Crystal record: Sb2RuTiO6 (C2/m)

This crystal was derived from Bi2RuFeO6 (C2/m; itself made from BiFeO3 by substitution) by replacing Fe by Ti, then replacing Bi by Sb.

VASP relaxed the cell in r2SCAN, with PBE PAW potentials (O, Ti_sv, Ru_pv, Sb), a 520 eV cutoff, Gaussian smearing of 0.1 eV. A copy was also relaxed with PBEsol (VASP), the machine-learned potential MACE-MPA-0 and TPSS (VASP).

Computing times, on virtual CPUs of a shared Intel Xeon server
Method | k-points | One run
r2SCAN (VASP) | 9×9×4 | 5 min on 2 CPUs
PBEsol (VASP) | 9×9×4 | 4.7 min on 1 CPU
TPSS (VASP) | 9×9×4 | 2.8 min on 8 CPUs
MACE-MPA-0 | n/a | under 1 s on 1 CPU
One run is the wall time to compute the 10-atom cell from scratch, at fixed geometry with those k-points, plus any analysis of its bands, orbitals and charges, which differs between methods.

A machine-learned potential finds that this structure, once disturbed, distorts and gains at least 166 meV per atom. The density of states is a broadened average over interpolated bands, and can be 20% or more from the value at the Fermi level itself.

{"space_group": "C2/m (No. 12)", "abc_angstrom": [6.139, 5.375, 7.788], "angles": [90, 92.86, 90], "sites": [["O", "4f", 0.25, 0.25, 0.5], ["O", "4i", 0.5389, 0, 0.2459], ["O", "4e", 0.25, 0.25, 0], ["Ti", "2b", 0, 0.5, 0], ["Ru", "2d", 0, 0.5, 0.5], ["Sb", "4i", 0.1328, 0, 0.7195]]}

Property | r2SCAN | PBEsol | MACE-MPA-0 | TPSS
Formation energy (eV/atom) | −1.496 | −1.434 | −1.499 | −1.385
Volume per atom (Å³) | 12.83 | 12.39 | 13.06 | 12.77
Bulk modulus (GPa) | n/a | n/a | 115 | n/a
Density of states at E_F (states/eV per atom) | 0.17 | 0.34 | n/a | 0.26
Highest phonon at Γ (cm⁻¹) | n/a | 741 | 606 | n/a

It has no band gap in r2SCAN, and the states at the Fermi level are mainly Ru d and Ti d.

At 0 K, PBEsol finds it unstable, with imaginary vibration at the zone centre (down to 403i cm⁻¹).